Relaxed structures: YAlO3

In YAlO3, every Y atom was replaced by La or Lu. Each began in the structure of YAlO3, and the atoms and the lattice relaxed within its symmetry.

YAlO3 (Imma), relaxed in vdW-DF3-opt1 (Quantum ESPRESSO):
{"group": "Imma", "cell": {"a": 5.204, "b": 7.424, "c": 5.252}, "sites": [["Al", "4a", 0, 0, 0], ["O", "4e", 0, 0.25, 0.9096], ["O", "8g", 0.25, 0.05, 0.25], ["Y", "4e", 0, 0.25, 0.4862]]}

YAlO3 (Imma), relaxed in rev-vdW-DF2 (CP2K):
{"group": "Imma", "cell": {"a": 5.221, "b": 7.459, "c": 5.268}, "sites": [["Al", "4a", 0, 0, 0], ["O", "4e", 0, 0.25, 0.9093], ["O", "8g", 0.25, 0.0506, 0.25], ["Y", "4e", 0, 0.25, 0.4861]]}

LaAlO3 (Imma), relaxed in r2SCAN+D3(BJ)-ATM (our DFT code):
{"group": "Imma", "cell": {"a": 5.348, "b": 7.555, "c": 5.362}, "sites": [["Al", "4a", 0, 0, 0], ["La", "4e", 0, 0.25, 0.5006], ["O", "4e", 0, 0.25, 0.0346], ["O", "8g", 0.25, 0.0176, 0.75]]}

LaAlO3 (Imma), relaxed in rev-vdW-DF2 (CP2K):
{"group": "Imma", "cell": {"a": 5.385, "b": 7.609, "c": 5.403}, "sites": [["Al", "4a", 0, 0, 0], ["La", "4e", 0, 0.25, 0.5008], ["O", "4e", 0, 0.25, 0.0367], ["O", "8g", 0.25, 0.0187, 0.75]]}

LuAlO3 (Imma), relaxed in rev-vdW-DF2 (CP2K):
{"group": "Imma", "cell": {"a": 5.187, "b": 7.454, "c": 5.201}, "sites": [["Al", "4a", 0, 0, 0], ["Lu", "4e", 0, 0.25, 0.5206], ["O", "4e", 0, 0.25, 0.1018], ["O", "8g", 0.25, 0.0567, 0.75]]}

LaAlO3 (Imma), held on the lattice of YAlO3, relaxed in r2SCAN (our DFT code):
{"group": "Imma", "cell": {"a": 5.203, "b": 7.417, "c": 5.243}, "sites": [["Al", "4a", 0, 0, 0], ["La", "4e", 0, 0.25, 0.5], ["O", "4e", 0, 0.25, 0.9848], ["O", "8g", 0.25, 0.0076, 0.25]]}

LaAlO3 (Imma), held on the lattice of YAlO3, relaxed in PBEsol (our DFT code):
{"group": "Imma", "cell": {"a": 5.193, "b": 7.41, "c": 5.237}, "sites": [["Al", "4a", 0, 0, 0], ["La", "4e", 0, 0.25, 0.4996], ["O", "4e", 0, 0.25, 0.9712], ["O", "8g", 0.25, 0.0146, 0.25]]}

LaAlO3 (Imma), held on the lattice of YAlO3, relaxed in r2SCAN+D3(BJ)-ATM (our DFT code):
{"group": "Imma", "cell": {"a": 5.192, "b": 7.396, "c": 5.235}, "sites": [["Al", "4a", 0, 0, 0], ["La", "4e", 0, 0.25, 0.5], ["O", "4e", 0, 0.25, 0.9866], ["O", "8g", 0.25, 0.0067, 0.25]]}

LaAlO3 (Imma), held on the lattice of YAlO3, relaxed in HSE06 (our DFT code):
{"group": "Imma", "cell": {"a": 5.195, "b": 7.414, "c": 5.231}, "sites": [["Al", "4a", 0, 0, 0], ["La", "4e", 0, 0.25, 0.4997], ["O", "4e", 0, 0.25, 0.9738], ["O", "8g", 0.25, 0.0132, 0.25]]}

LaAlO3 (Imma), held on the lattice of YAlO3, relaxed in rev-vdW-DF2 (CP2K):
{"group": "Imma", "cell": {"a": 5.221, "b": 7.458, "c": 5.268}, "sites": [["Al", "4a", 0, 0, 0], ["La", "4e", 0, 0.25, 0.4998], ["O", "4e", 0, 0.25, 0.9776], ["O", "8g", 0.25, 0.0115, 0.25]]}
